Relaxed structures: SnGeSb4Te8

In a sheet of SnGeSb4Te8, one Te atom in 16 (site 1 of 4) was replaced by As or Bi. All runs used one cell of 28 atoms, in which the atoms and the in-plane lattice relaxed.

A sheet of SnGeSb4Te8, relaxed in r2SCAN (VASP):
28
Lattice="8.6148 0 0 -4.3074 7.4726 0 0 0 23.9991" pbc="T T F"
Te -2.154 3.756 6.543
Te 2.154 3.756 6.543
Te 0 7.441 6.513
Te 4.307 7.441 6.513
Sb 2.154 1.225 8.19
Sb 6.461 1.225 8.19
Sb 0 4.992 8.202
Sb 4.307 4.992 8.202
Te 0 2.416 10.18
Te 4.307 2.416 10.18
Te -2.154 6.297 10.238
Te 2.154 6.297 10.238
Ge 0 0 12
Ge 4.307 0 12
Sn -2.154 3.736 12
Sn 2.154 3.736 12
Te 2.154 1.175 13.761
Te 6.461 1.175 13.761
Te 0 5.057 13.819
Te 4.307 5.057 13.819
Sb 0 2.48 15.797
Sb 4.307 2.48 15.797
Sb -2.154 6.248 15.809
Sb 2.154 6.248 15.809
Te 0 0.032 17.487
Te 4.307 0.032 17.487
Te 2.154 3.716 17.456
Te 6.461 3.716 17.456

As substituting for Te (site 1 of 4) in a sheet of SnGeSb4Te8, 1 in 16, relaxed in r2SCAN (VASP):
28
Lattice="8.5227 0 0 -4.2613 7.5077 0 0 0 23.9991" pbc="T T F"
Te 0 7.336 6.539
Te 4.261 7.336 6.539
Te 2.131 3.693 6.58
Te 6.392 3.656 6.56
Sb 2.131 1.173 8.15
Sb 6.392 1.216 8.118
Sb 0.048 4.949 8.349
Sb 4.213 4.949 8.349
Te 0.005 2.354 10.213
Te 4.256 2.354 10.213
Te 2.131 6.193 10.219
Te -2.131 6.275 10.25
Sn 6.392 3.746 11.949
Sn 2.131 3.73 11.983
Ge 0.243 0.124 12.262
Ge 4.018 0.124 12.262
As 2.131 1.178 13.721
Te 6.392 1.187 13.752
Te 0.003 5.1 13.773
Te 4.259 5.1 13.773
Sb -2.131 6.544 15.588
Sb -0.011 2.587 15.743
Sb 4.272 2.587 15.743
Sb 2.131 6.332 15.79
Te -2.131 3.778 17.334
Te 0.025 0.112 17.4
Te 4.237 0.112 17.4
Te 2.131 3.774 17.438

As substituting for Te (site 1 of 4) in a sheet of SnGeSb4Te8, 1 in 16, relaxed in PBEsol (VASP):
28
Lattice="8.4278 0 0 -4.2139 7.3764 0 0 0 23.9991" pbc="T T F"
Te 2.107 3.689 6.613
Te 0.009 7.238 6.574
Te 4.205 7.238 6.574
Te 6.321 3.677 6.655
Sb 2.107 1.18 8.195
Sb 6.321 1.166 8.217
Sb 0.042 4.891 8.394
Sb 4.172 4.891 8.394
Te 0.008 2.329 10.218
Te 4.206 2.329 10.218
Te -2.107 6.214 10.266
Te 2.107 6.175 10.332
Sn 6.321 3.686 11.971
Sn 2.107 3.578 12.057
Ge 0.185 0.099 12.183
Ge 4.029 0.099 12.183
As 2.107 1.173 13.702
Te 6.321 1.153 13.719
Te 0.007 5.022 13.761
Te 4.207 5.022 13.761
Sb 0.04 2.474 15.611
Sb 4.174 2.474 15.611
Sb -2.107 6.312 15.638
Sb 2.107 6.186 15.77
Te -2.107 3.709 17.231
Te 0.016 0.11 17.384
Te 4.198 0.11 17.384
Te 2.107 3.668 17.371

Bi substituting for Te (site 1 of 4) in a sheet of SnGeSb4Te8, 1 in 16, relaxed in r2SCAN (VASP):
28
Lattice="8.6145 0 0 -4.3073 7.494 0 0 0 23.9991" pbc="T T F"
Te 0.011 7.381 6.537
Te 4.296 7.381 6.537
Te 2.154 3.71 6.555
Te 6.461 3.717 6.558
Sb 2.154 1.215 8.161
Sb 6.461 1.241 8.165
Sb 0.01 4.976 8.272
Sb 4.297 4.976 8.272
Te 0.005 2.379 10.195
Te 4.302 2.379 10.195
Te 2.154 6.242 10.217
Te -2.154 6.272 10.211
Sn -2.154 3.778 11.934
Sn 2.154 3.786 12.002
Ge 0.001 0.045 12.081
Ge 4.306 0.045 12.081
Bi 2.154 1.175 13.723
Te 6.461 1.176 13.741
Te -0.001 5.082 13.802
Te 4.308 5.082 13.802
Sb 2.154 6.305 15.734
Sb 0.031 2.542 15.778
Sb 4.276 2.542 15.778
Sb -2.154 6.367 15.851
Te 2.154 3.748 17.442
Te -0.013 0.082 17.454
Te 4.32 0.082 17.454
Te 6.461 3.714 17.452

Bi substituting for Te (site 1 of 4) in a sheet of SnGeSb4Te8, 1 in 16, relaxed in PBEsol (VASP):
28
Lattice="8.5064 0 0 -4.2532 7.3838 0 0 0 23.9991" pbc="T T F"
Te -2.127 3.699 6.598
Te 2.127 3.692 6.591
Te 0.011 7.294 6.563
Te 4.242 7.294 6.563
Sb 2.127 1.195 8.211
Sb 6.38 1.21 8.216
Sb 0.006 4.903 8.304
Sb 4.247 4.903 8.304
Te 0.007 2.361 10.197
Te 4.246 2.361 10.197
Te -2.127 6.214 10.242
Te 2.127 6.189 10.254
Ge -0.007 0.019 12.019
Ge 4.26 0.019 12.019
Sn -2.127 3.703 11.98
Sn 2.127 3.698 12.036
Bi 2.127 1.125 13.719
Te 6.38 1.166 13.729
Te -0.011 5.027 13.798
Te 4.264 5.027 13.798
Sb 0.033 2.477 15.683
Sb 4.221 2.477 15.683
Sb 2.127 6.192 15.752
Sb -2.127 6.214 15.854
Te -0.022 0.095 17.439
Te 4.275 0.095 17.439
Te 2.127 3.687 17.393
Te 6.38 3.653 17.407
